Relaxed structures: Ca2SnGeTe4

In Ca2SnGeTe4, one Sn atom in 4 was replaced by Ga, Sb or Pb. All runs used one cell of 32 atoms, in which the atoms and the lattice relaxed.

Ca2SnGeTe4 (P2/m), relaxed in r2SCAN:
{"group": "P2/m", "cell": {"a": 7.715, "b": 4.448, "c": 7.773, "beta": 109.27}, "sites": [["Ca", "1a", 0, 0, 0], ["Ca", "1e", 0.5, 0.5, 0], ["Ge", "1g", 0.5, 0, 0.5], ["Sn", "1f", 0, 0.5, 0.5], ["Te", "2m", 0.2565, 0, 0.7458], ["Te", "2n", 0.2615, 0.5, 0.2606]]}

Ca2SnGeTe4 (P2/m), relaxed in PBEsol:
{"group": "P2/m", "cell": {"a": 7.605, "b": 4.383, "c": 7.683, "beta": 109.21}, "sites": [["Ca", "1a", 0, 0, 0], ["Ca", "1e", 0.5, 0.5, 0], ["Ge", "1g", 0.5, 0, 0.5], ["Sn", "1f", 0, 0.5, 0.5], ["Te", "2m", 0.2573, 0, 0.7451], ["Te", "2n", 0.2628, 0.5, 0.2618]]}

Ca2SnGeTe4 (P2/m), relaxed in r2SCAN+rVV10:
{"group": "P2/m", "cell": {"a": 7.669, "b": 4.421, "c": 7.735, "beta": 109.25}, "sites": [["Ca", "1a", 0, 0, 0], ["Ca", "1e", 0.5, 0.5, 0], ["Ge", "1g", 0.5, 0, 0.5], ["Sn", "1f", 0, 0.5, 0.5], ["Te", "2m", 0.2566, 0, 0.7458], ["Te", "2n", 0.2616, 0.5, 0.2607]]}

Ca2SnGeTe4 (P2/m), relaxed in HISS:
{"group": "P2/m", "cell": {"a": 7.711, "b": 4.444, "c": 7.756, "beta": 109.3}, "sites": [["Ca", "1a", 0, 0, 0], ["Ca", "1e", 0.5, 0.5, 0], ["Ge", "1g", 0.5, 0, 0.5], ["Sn", "1f", 0, 0.5, 0.5], ["Te", "2m", 0.2564, 0, 0.7442], ["Te", "2n", 0.2621, 0.5, 0.2621]]}

Ga substituting for Sn in Ca2SnGeTe4 (P2/m), 1 in 4, relaxed in r2SCAN:
{"group": "C2/m", "cell": {"a": 15.349, "b": 17.656, "c": 8.936, "beta": 124.91}, "sites": [["Ca", "2a", 0, 0, 0], ["Ca", "2b", 0, 0.5, 0], ["Ca", "4g", 0, 0.2527, 0], ["Ca", "8j", 0.2498, 0.1251, 0], ["Ga", "2d", 0, 0.5, 0.5], ["Ge", "8j", 0.2462, 0.3769, 0.4999], ["Sn", "2c", 0, 0, 0.5], ["Sn", "4h", 0, 0.2502, 0.5], ["Te", "4i", 0.2449, 0.5, 0.7341], ["Te", "4i", 0.2496, 0.5, 0.2613], ["Te", "8j", 0.0043, 0.1259, 0.2521], ["Te", "8j", 0.0056, 0.3797, 0.261], ["Te", "8j", 0.2492, 0.2503, 0.2595]]}

Ga substituting for Sn in Ca2SnGeTe4 (P2/m), 1 in 4, relaxed in PBEsol:
{"group": "C2/m", "cell": {"a": 15.12, "b": 17.378, "c": 8.834, "beta": 124.81}, "sites": [["Ca", "2a", 0, 0, 0], ["Ca", "2b", 0, 0.5, 0], ["Ca", "4g", 0, 0.2539, 0], ["Ca", "8j", 0.2497, 0.125, 0.9998], ["Ga", "2d", 0, 0.5, 0.5], ["Ge", "8j", 0.2483, 0.3764, 0.5014], ["Sn", "2c", 0, 0, 0.5], ["Sn", "4h", 0, 0.2512, 0.5], ["Te", "4i", 0.2448, 0.5, 0.734], ["Te", "4i", 0.2498, 0.5, 0.2627], ["Te", "8j", 0.0056, 0.3804, 0.2619], ["Te", "8j", 0.0058, 0.1263, 0.2534], ["Te", "8j", 0.2491, 0.2505, 0.2611]]}

Ga substituting for Sn in Ca2SnGeTe4 (P2/m), 1 in 4, relaxed in r2SCAN+rVV10:
{"group": "C2/m", "cell": {"a": 15.254, "b": 17.537, "c": 8.895, "beta": 124.87}, "sites": [["Ca", "2a", 0, 0, 0], ["Ca", "2b", 0, 0.5, 0], ["Ca", "4g", 0, 0.2532, 0], ["Ca", "8j", 0.2498, 0.125, 0.9999], ["Ga", "2d", 0, 0.5, 0.5], ["Ge", "8j", 0.2468, 0.3767, 0.5007], ["Sn", "2c", 0, 0, 0.5], ["Sn", "4h", 0, 0.2505, 0.5], ["Te", "4i", 0.245, 0.5, 0.7346], ["Te", "4i", 0.2497, 0.5, 0.2613], ["Te", "8j", 0.0046, 0.126, 0.2524], ["Te", "8j", 0.0055, 0.3799, 0.2611], ["Te", "8j", 0.2492, 0.2503, 0.2598]]}

Ga substituting for Sn in Ca2SnGeTe4 (P2/m), 1 in 4, relaxed in HSE06:
{"group": "C2/m", "cell": {"a": 15.334, "b": 17.623, "c": 8.929, "beta": 124.93}, "sites": [["Ca", "2a", 0, 0, 0], ["Ca", "2b", 0, 0.5, 0], ["Ca", "4g", 0, 0.2533, 0], ["Ca", "8j", 0.2496, 0.1251, 0.9997], ["Ga", "2d", 0, 0.5, 0.5], ["Ge", "8j", 0.2475, 0.3767, 0.5007], ["Sn", "2c", 0, 0, 0.5], ["Sn", "4h", 0, 0.2505, 0.5], ["Te", "4i", 0.2445, 0.5, 0.7327], ["Te", "4i", 0.2499, 0.5, 0.2626], ["Te", "8j", 0.0059, 0.1261, 0.2542], ["Te", "8j", 0.006, 0.3804, 0.2627], ["Te", "8j", 0.2493, 0.2503, 0.2609]]}

Sb substituting for Sn in Ca2SnGeTe4 (P2/m), 1 in 4, spin-polarized, relaxed in r2SCAN:
{"group": "C2/m", "cell": {"a": 15.554, "b": 17.725, "c": 8.937, "beta": 124.72}, "sites": [["Ca", "2c", 0, 0, 0.5], ["Ca", "2d", 0, 0.5, 0.5], ["Ca", "4h", 0, 0.2471, 0.5], ["Ca", "8j", 0.2484, 0.1246, 0.9998], ["Ge", "8j", 0.24, 0.3772, 0.497], ["Sb", "2a", 0, 0, 0], ["Sn", "2b", 0, 0.5, 0], ["Sn", "4g", 0, 0.249, 0], ["Te", "4i", 0.2378, 0.5, 0.72], ["Te", "4i", 0.2489, 0.5, 0.2574], ["Te", "8j", 0.0046, 0.3732, 0.2557], ["Te", "8j", 0.0064, 0.1212, 0.2517], ["Te", "8j", 0.2489, 0.2511, 0.7399]]}

Sb substituting for Sn in Ca2SnGeTe4 (P2/m), 1 in 4, spin-polarized, relaxed in r2SCAN+rVV10:
{"group": "C2/m", "cell": {"a": 15.451, "b": 17.617, "c": 8.888, "beta": 124.73}, "sites": [["Ca", "2c", 0, 0, 0.5], ["Ca", "2d", 0, 0.5, 0.5], ["Ca", "4h", 0, 0.2475, 0.5], ["Ca", "8j", 0.2482, 0.1244, 0.0006], ["Ge", "8j", 0.2431, 0.3768, 0.4981], ["Sb", "2a", 0, 0, 0], ["Sn", "2b", 0, 0.5, 0], ["Sn", "4g", 0, 0.2506, 0], ["Te", "4i", 0.2387, 0.5, 0.721], ["Te", "4i", 0.2495, 0.5, 0.2585], ["Te", "8j", 0.0035, 0.3734, 0.2546], ["Te", "8j", 0.0084, 0.1215, 0.2538], ["Te", "8j", 0.2489, 0.2502, 0.7395]]}

Pb substituting for Sn in Ca2SnGeTe4 (P2/m), 1 in 4, relaxed in r2SCAN:
{"group": "C2/m", "cell": {"a": 15.462, "b": 17.824, "c": 8.977, "beta": 125.09}, "sites": [["Ca", "2a", 0, 0, 0], ["Ca", "2b", 0, 0.5, 0], ["Ca", "4g", 0, 0.2489, 0], ["Ca", "8j", 0.2497, 0.3752, 0.9996], ["Ge", "8j", 0.2482, 0.1257, 0.4996], ["Pb", "2d", 0, 0.5, 0.5], ["Sn", "2c", 0, 0, 0.5], ["Sn", "4h", 0, 0.2505, 0.5], ["Te", "4i", 0.2466, 0, 0.2575], ["Te", "4i", 0.2497, 0.5, 0.2604], ["Te", "8j", 0.0052, 0.3734, 0.2509], ["Te", "8j", 0.0056, 0.1249, 0.2552], ["Te", "8j", 0.2498, 0.2499, 0.261]]}

Pb substituting for Sn in Ca2SnGeTe4 (P2/m), 1 in 4, relaxed in PBEsol:
{"group": "C2/m", "cell": {"a": 15.241, "b": 17.559, "c": 8.867, "beta": 125.02}, "sites": [["Ca", "2a", 0, 0, 0], ["Ca", "2b", 0, 0.5, 0], ["Ca", "4g", 0, 0.2486, 0], ["Ca", "8j", 0.2496, 0.3751, 0.9996], ["Ge", "8j", 0.2492, 0.1254, 0.5001], ["Pb", "2d", 0, 0.5, 0.5], ["Sn", "2c", 0, 0, 0.5], ["Sn", "4h", 0, 0.2501, 0.5], ["Te", "4i", 0.2467, 0, 0.2596], ["Te", "4i", 0.2496, 0.5, 0.2615], ["Te", "8j", 0.006, 0.1248, 0.2556], ["Te", "8j", 0.0064, 0.3732, 0.252], ["Te", "8j", 0.2497, 0.2498, 0.2621]]}

Pb substituting for Sn in Ca2SnGeTe4 (P2/m), 1 in 4, relaxed in r2SCAN+rVV10:
{"group": "C2/m", "cell": {"a": 15.367, "b": 17.713, "c": 8.93, "beta": 125.06}, "sites": [["Ca", "2a", 0, 0, 0], ["Ca", "2b", 0, 0.5, 0], ["Ca", "4g", 0, 0.2488, 0], ["Ca", "8j", 0.2497, 0.3751, 0.9997], ["Ge", "8j", 0.2488, 0.1256, 0.5], ["Pb", "2d", 0, 0.5, 0.5], ["Sn", "2c", 0, 0, 0.5], ["Sn", "4h", 0, 0.2502, 0.5], ["Te", "4i", 0.2467, 0, 0.258], ["Te", "4i", 0.2496, 0.5, 0.2605], ["Te", "8j", 0.0055, 0.3733, 0.2512], ["Te", "8j", 0.0055, 0.1249, 0.2551], ["Te", "8j", 0.2498, 0.2499, 0.261]]}

Pb substituting for Sn in Ca2SnGeTe4 (P2/m), 1 in 4, relaxed in HSE06:
{"group": "C2/m", "cell": {"a": 15.439, "b": 17.792, "c": 8.963, "beta": 125.11}, "sites": [["Ca", "2a", 0, 0, 0], ["Ca", "2b", 0, 0.5, 0], ["Ca", "4g", 0, 0.2489, 0], ["Ca", "8j", 0.2497, 0.3751, 0.9997], ["Ge", "8j", 0.2485, 0.1256, 0.4997], ["Pb", "2d", 0, 0.5, 0.5], ["Sn", "2c", 0, 0, 0.5], ["Sn", "4h", 0, 0.2504, 0.5], ["Te", "4i", 0.2469, 0, 0.259], ["Te", "4i", 0.2499, 0.5, 0.2617], ["Te", "8j", 0.0059, 0.3734, 0.2521], ["Te", "8j", 0.0063, 0.1249, 0.2563], ["Te", "8j", 0.25, 0.2499, 0.2623]]}

Pb substituting for Sn in Ca2SnGeTe4 (P2/m), 1 in 4, relaxed in HISS:
{"group": "C2/m", "cell": {"a": 15.451, "b": 17.803, "c": 8.96, "beta": 125.14}, "sites": [["Ca", "2a", 0, 0, 0], ["Ca", "2b", 0, 0.5, 0], ["Ca", "4g", 0, 0.2493, 0], ["Ca", "8j", 0.2496, 0.3751, 0.9995], ["Ge", "8j", 0.2465, 0.1256, 0.498], ["Pb", "2d", 0, 0.5, 0.5], ["Sn", "2c", 0, 0, 0.5], ["Sn", "4h", 0, 0.2514, 0.5], ["Te", "4i", 0.247, 0, 0.2589], ["Te", "4i", 0.2496, 0, 0.7376], ["Te", "8j", 0.0052, 0.3735, 0.2521], ["Te", "8j", 0.007, 0.125, 0.2574], ["Te", "8j", 0.2498, 0.2501, 0.7373]]}
